Relaxed structures: La2Au4Ga3Sb

One point defect at a time was put into La2Au4Ga3Sb: Ga vacancy (5-fold site); Ga-on-La antisite. The perfect cell has 30 atoms. Its lattice was held, and the atoms relaxed.

La2Au4Ga3Sb (P-4m2), relaxed in r2SCAN:
{"group": "P-4m2", "cell": {"a": 4.458, "c": 11.024}, "sites": [["Au", "1a", 0, 0, 0], ["Au", "1b", 0.5, 0.5, 0], ["Au", "2g", 0, 0.5, 0.3505], ["Ga", "1c", 0.5, 0.5, 0.5], ["Ga", "2g", 0, 0.5, 0.1232], ["La", "2g", 0, 0.5, 0.7632], ["Sb", "1d", 0, 0, 0.5]]}

La2Au4Ga3Sb (P-4m2), relaxed in PBEsol:
{"group": "P-4m2", "cell": {"a": 4.413, "c": 10.958}, "sites": [["Au", "1a", 0, 0, 0], ["Au", "1b", 0.5, 0.5, 0], ["Au", "2g", 0, 0.5, 0.3509], ["Ga", "1c", 0.5, 0.5, 0.5], ["Ga", "2g", 0, 0.5, 0.124], ["La", "2g", 0, 0.5, 0.7634], ["Sb", "1d", 0, 0, 0.5]]}

A neutral Ga vacancy (5-fold site) in La2Au4Ga3Sb (P-4m2), 30-atom cell, relaxed in r2SCAN:
29
Lattice="4.4578 4.4578 0 -4.4578 8.9155 0 0 0 11.0244" pbc="T T T"
Ga -2.233 4.484 1.287
Ga 2.229 4.458 1.265
Ga -2.224 8.889 1.287
La -0.011 6.694 2.549
La 0.011 11.137 2.549
La 0 2.229 2.596
Au 2.229 4.458 3.805
Au -2.125 4.576 3.808
Au -2.332 8.797 3.808
Ga 2.168 6.657 5.309
Ga -2.168 11.174 5.309
Sb 0 8.916 5.374
Ga -2.229 6.687 5.529
Sb 0.053 0.417 5.671
Sb -0.053 4.041 5.671
Au 0.172 6.619 7.027
Au -0.172 11.212 7.027
La -2.23 4.487 8.269
La 2.229 4.458 8.323
La -2.228 8.886 8.269
Au 0 2.229 9.177
Ga 0.007 6.69 9.559
Ga -0.007 11.141 9.559
Au -2.229 6.687 10.906
Au 0 8.916 10.933
Au -0.002 4.46 10.962
Au 2.228 6.705 10.995
Au -4.455 8.913 10.962
Au -2.228 11.126 10.995

A neutral Ga vacancy (5-fold site) in La2Au4Ga3Sb (P-4m2), 30-atom cell, relaxed in PBEsol:
29
Lattice="4.4127 4.4127 0 -4.4127 8.8254 0 0 0 10.9581" pbc="T T T"
Ga -2.209 4.425 1.298
Ga 2.206 4.413 1.256
Ga -2.204 8.814 1.298
La -0.002 6.617 2.493
La 0.002 11.034 2.493
La 0 2.206 2.627
Au 2.206 4.413 3.79
Au -2.095 4.515 3.806
Au -2.318 8.723 3.806
Ga 2.086 6.578 5.292
Ga -2.086 11.073 5.292
Sb 0 8.825 5.358
Ga -2.206 6.619 5.486
Sb 0.05 0.445 5.681
Sb -0.05 3.968 5.681
Au 0.097 6.543 7.011
Au -0.097 11.108 7.011
La -2.171 8.786 8.242
La 2.171 8.865 8.242
La 2.206 4.413 8.271
Au 0 2.206 8.908
Ga 0.035 6.585 9.546
Ga -0.035 11.066 9.546
Au 0.006 0.102 10.856
Au 2.111 2.194 10.873
Au -0.006 4.31 10.856
Au -2.206 6.619 10.87
Au 2.301 6.631 10.873
Au 0 8.825 10.885

A neutral Ga-on-La antisite in La2Au4Ga3Sb (P-4m2), 30-atom cell, relaxed in r2SCAN:
30
Lattice="4.4578 4.4578 0 -4.4578 8.9155 0 0 0 11.0244" pbc="T T T"
Au 0.012 4.505 0.005
Au -2.229 6.687 0.049
Au 2.189 6.674 0.003
Au -2.189 11.157 0.003
Au -0.012 13.326 0.005
Au 0 8.916 0.056
Ga -2.22 8.909 1.433
Ga 2.22 8.922 1.433
Ga 0 2.229 1.51
Ga 2.229 4.458 1.457
La 0.024 6.653 2.704
La -0.024 11.178 2.704
Au 2.229 4.458 3.941
Au -2.142 8.778 3.927
Au 2.142 9.053 3.927
Sb -0.032 4.443 5.51
Ga 2.238 6.709 5.459
Sb -4.426 8.93 5.51
Ga -2.238 11.122 5.459
Ga -2.229 6.687 5.663
Sb 0 8.916 5.664
Au 0 2.229 7.145
Au 0.043 6.618 7.201
Au -0.043 11.213 7.201
La -2.22 4.448 8.442
La 2.229 4.458 8.435
La -2.238 8.925 8.442
Ga 0 2.229 9.627
Ga -0.037 6.735 9.69
Ga 0.037 11.096 9.69

A neutral Ga-on-La antisite in La2Au4Ga3Sb (P-4m2), 30-atom cell, relaxed in PBEsol:
30
Lattice="4.4127 4.4127 0 -4.4127 8.8254 0 0 0 10.9581" pbc="T T T"
Au -2.206 6.619 0.034
Au 0 8.825 0.044
Ga 2.206 4.413 1.333
Ga -2.2 8.82 1.426
Ga 2.2 8.831 1.426
Ga 0 2.206 2.107
La 0.03 6.588 2.628
La -0.03 11.063 2.628
Au 2.206 4.413 3.824
Au -2.123 8.676 3.907
Au 2.123 8.975 3.907
Sb -0.005 4.416 5.444
Ga 2.214 6.638 5.402
Sb -4.408 8.822 5.444
Ga -2.214 11.013 5.402
Ga -2.206 6.619 5.638
Sb 0 8.825 5.617
Au 0 2.206 7.072
Au 0.051 6.55 7.166
Au -0.051 11.101 7.166
La -2.209 4.419 8.356
La 2.206 4.413 8.376
La -2.203 8.82 8.356
Ga 0 2.206 9.56
Ga -0.011 6.64 9.646
Ga 0.011 11.011 9.646
Au -0.032 4.402 10.944
Au 2.22 6.649 10.943
Au -4.38 8.836 10.944
Au -2.22 11.002 10.943
